Relaxed structures: Cd2AsI

In Cd2AsI, every I atom was replaced by Cl or Br. Each began in the structure of Cd2AsI, and the atoms and the lattice relaxed within its symmetry.

Cd2AsBr (P3m1), relaxed in PBE+D3(BJ):
{"group": "P3m1", "cell": {"a": 4.468, "c": 7.158}, "sites": [["As", "1a", 0, 0, 0.4057], ["Br", "1b", "1/3", "2/3", 0.8677], ["Cd", "1a", 0, 0, 0.0495], ["Cd", "1b", "1/3", "2/3", 0.4288]]}
